Relaxed structures: TiTe2

Biaxial strain was applied to TiTe2 in the (0001) plane. Positive strain is tensile. The atoms and the rest of the lattice relaxed, so that the only stress is the imposed one.

TiTe2 (P-3m1), +1% biaxial strain in the (0001) plane, relaxed in PBE+D3(BJ) (our DFT code):
{"group": "P-3m1", "cell": {"a": 3.736, "c": 6.338}, "sites": [["Te", "2d", "1/3", "2/3", 0.2704], ["Ti", "1a", 0, 0, 0]]}

TiTe2 (P-3m1), +1% biaxial strain in the (0001) plane, relaxed in LDA (SIESTA):
{"group": "P-3m1", "cell": {"a": 3.724, "c": 6.295}, "sites": [["Te", "2d", "1/3", "2/3", 0.2684], ["Ti", "1a", 0, 0, 0]]}

TiTe2 (P-3m1), +2% biaxial strain in the (0001) plane, relaxed in PBE+D3(BJ) (our DFT code):
{"group": "P-3m1", "cell": {"a": 3.772, "c": 6.297}, "sites": [["Te", "2d", "1/3", "2/3", 0.2696], ["Ti", "1a", 0, 0, 0]]}

TiTe2 (P-3m1), +2% biaxial strain in the (0001) plane, relaxed in LDA (SIESTA):
{"group": "P-3m1", "cell": {"a": 3.761, "c": 6.249}, "sites": [["Te", "2d", "1/3", "2/3", 0.2677], ["Ti", "1a", 0, 0, 0]]}

TiTe2 (P-3m1), +3% biaxial strain in the (0001) plane, relaxed in PBE+D3(BJ) (our DFT code):
{"group": "P-3m1", "cell": {"a": 3.809, "c": 6.257}, "sites": [["Te", "2d", "1/3", "2/3", 0.2688], ["Ti", "1a", 0, 0, 0]]}

TiTe2 (P-3m1), +3% biaxial strain in the (0001) plane, relaxed in LDA (VASP):
{"group": "P-3m1", "cell": {"a": 3.782, "c": 6.208}, "sites": [["Te", "2d", "1/3", "2/3", 0.2675], ["Ti", "1a", 0, 0, 0]]}

TiTe2 (P-3m1), +3% biaxial strain in the (0001) plane, relaxed in r2SCAN+rVV10 (our DFT code):
{"group": "P-3m1", "cell": {"a": 3.899, "c": 6.446}, "sites": [["Te", "2d", "1/3", "2/3", 0.2551], ["Ti", "1a", 0, 0, 0]]}

TiTe2 (P-3m1), +3% biaxial strain in the (0001) plane, other dimensions held, relaxed in PBE+D3(BJ) (our DFT code):
{"group": "P-3m1", "cell": {"a": 3.809, "c": 6.379}, "sites": [["Te", "2d", "1/3", "2/3", 0.2652], ["Ti", "1a", 0, 0, 0]]}

TiTe2 (P-3m1), +3% biaxial strain in the (0001) plane, other dimensions held, relaxed in LDA (SIESTA):
{"group": "P-3m1", "cell": {"a": 3.797, "c": 6.34}, "sites": [["Te", "2d", "1/3", "2/3", 0.263], ["Ti", "1a", 0, 0, 0]]}
